Ag2NiGeSe4 (Pmn21)

This crystal was derived from Ag2FeGeSe4 (Pmn21) by replacing Fe by Ni.

Our DFT code relaxed the cell in PBEsol, with our DFT code's soft PAW datasets, plane waves to 420 eV, Gaussian smearing of 0.1 eV. A copy was also relaxed with the machine-learned potential SevenNet-0, r2SCAN (our DFT code) and the hybrid HISS (our DFT code).

Computing times, on virtual CPUs of a shared AMD EPYC server
Method | k-points | One run
PBEsol (our DFT code) | 4×4×5 | 2.8 min on 1 CPU
MGGAC (VASP) | 4×4×5 | not given
r2SCAN (our DFT code) | 4×4×5 | 88 s on 2 CPUs
HISS (our DFT code) | 4×4×5 | 1.9 min on 12 CPUs
HSE06 (our DFT code) | 4×4×5 | 2.4 min on 12 CPUs
SevenNet-0 | n/a | under 1 s on 1 CPU
PBEsol+DMFT (w2dynamics) | 6×6×4 | not given
One run is the wall time to compute the 16-atom cell from scratch, at fixed geometry with those k-points, plus any analysis of its bands, orbitals and charges, which differs between methods. DMFT's k-points and times are for primitive cells, which can have fewer atoms, and one run covers its bands and all the iterations of its loop.

The properties listed below are for a state with no moment on Ni. HISS is a doubly range-separated hybrid on PBE, with exact exchange only at middle range. The density of states is a broadened average over interpolated bands, and can be 20% or more from the value at the Fermi level itself. A review of the runs doubts the volume per atom, band gap and formation energy from HISS (our DFT code) and HSE06 (our DFT code), as this method may have relaxed the cell to another structure than the given one. A review of the runs doubts the volume per atom, band gap and formation energy from HISS (our DFT code) and HSE06 (our DFT code), as a missing or small moment may come from starting with too little spin, or none.

The crystal is orthorhombic (Pmn21). Its primitive cell in fractional coordinates:
a, b, c = 7.635, 7.135, 6.719 Å; α, β, γ = 90°, 90°, 90°
Ni 0 0.6583 0.5188
Ni 0.5 0.3417 0.0188
Ge 0 0.3369 0.0141
Ge 0.5 0.6631 0.5141
Se 0 0.638 0.1815
Se 0.5 0.362 0.6815
Se 0 0.3642 0.6512
Se 0.5 0.6358 0.1512
Se 0.2362 0.8273 0.6231
Se 0.2638 0.1727 0.1231
Se 0.7638 0.8273 0.6231
Se 0.7362 0.1727 0.1231
Ag 0.2433 0.8275 0.0055
Ag 0.2567 0.1725 0.5055
Ag 0.7567 0.8275 0.0055
Ag 0.7433 0.1725 0.5055

Property | PBEsol | SevenNet-0 | r2SCAN | HISS
Formation energy (eV/atom) | −0.122 | −0.202 | −0.177 | n/a
Volume per atom (Å³) | 22.88 | 24.66 | 23.55 | 23.75
Bulk modulus (GPa) | n/a | 47 | n/a | n/a
Density of states within 0.4 eV of E_F (states/eV per atom) | 0.63 | n/a | 0.67 | n/a

It has no band gap in PBEsol, and the states at the Fermi level are mainly Se p and Ni d. Dynamical mean-field theory (PBEsol+DMFT in w2dynamics; U = 8.5 eV and J = 0.93 eV on Ni d; a static U of 3 eV on Se p) describes the paramagnet at 600 K. Such results depend on U and J, and some true Mott insulators stay metals. The paramagnet is a Fermi liquid. It has a mass enhancement of 1.6 and no large unscreened d moment.

At 0 K, SevenNet-0 finds no imaginary vibration in a supercell of 32 atoms.